Sr2CaBi2 (Cmc21)

This crystal was derived from Sr2MgBi2 (Cmc21) by replacing Mg by Ca.

The geometry is from PBEsol (GPAW, 550 eV cutoff) under symmetry constraints. Single-point runs followed with the hybrid HSE06 (VASP). Values from the machine-learned potential SevenNet-0 and r2SCAN (VASP) follow a separate relaxation.

Computing times, on virtual CPUs of a shared Intel Xeon server
Method | k-points | One run
PBEsol (GPAW) | 5×3×5 | 3.7 min on 6 CPUs
r2SCAN (VASP) | 5×3×5 | not given
TASK (VASP) | 5×3×5 | not given
B3LYP (VASP) | 3×2×3 | not given
HSE06 (VASP) | 3×2×3 | not given
SevenNet-0 | n/a | under 1 s on 1 CPU
One run is the wall time to compute the 10-atom cell from scratch, at fixed geometry with those k-points, plus any analysis of its bands, orbitals and charges, which differs between methods. Semilocal runs correct the energies, forces and stresses of HSE06 (VASP) for a coarse k-mesh, and a single run's time leaves them out.

Spin-orbit coupling is left out of the properties listed below, though the crystal holds Bi. The HSE06 k-mesh is coarse, which can put its gap about 0.1 eV off.

Band gap (eV): PBEsol gives 0.29, HSE06 gives 0.76, r2SCAN gives 1.25
Formation energy (eV/atom): PBEsol gives −0.906, SevenNet-0 gives −0.867, r2SCAN gives −1.087
Volume per atom (Å³): PBEsol gives 36.80, SevenNet-0 gives 38.27, r2SCAN gives 39.52
Bulk modulus (GPa): SevenNet-0 gives 23, r2SCAN gives 25
Harmonic-mean electron mass (m_e): HSE06 gives 0.278
Harmonic-mean hole mass (m_e): HSE06 gives 0.17
Shear modulus (GPa): SevenNet-0 gives 8, r2SCAN gives 14
Debye temperature from elasticity (K): SevenNet-0 gives 122, r2SCAN gives 159
Highest TO phonon at Γ (cm⁻¹): SevenNet-0 gives 160, r2SCAN gives 209

The PBEsol gap is so narrow that the bands may be crossed or inverted.

At 0 K, r2SCAN finds no imaginary vibration at the zone centre.

The crystal is orthorhombic (Cmc21). Its primitive cell in extended XYZ format, in Å:
10
Lattice="5.1202 0 0 0 0 7.5697 2.5601 -9.4939 0" pbc="T T T"
Ca 2.56 -1.961 5.17
Ca 5.12 -7.533 1.385
Sr 2.56 -9.084 3.764
Sr 5.12 -0.41 7.549
Sr 2.56 -5.765 6.026
Sr 5.12 -3.729 2.241
Bi 2.56 -6.04 2.133
Bi 5.12 -3.454 5.918
Bi 2.56 -1.268 2.04
Bi 5.12 -8.226 5.825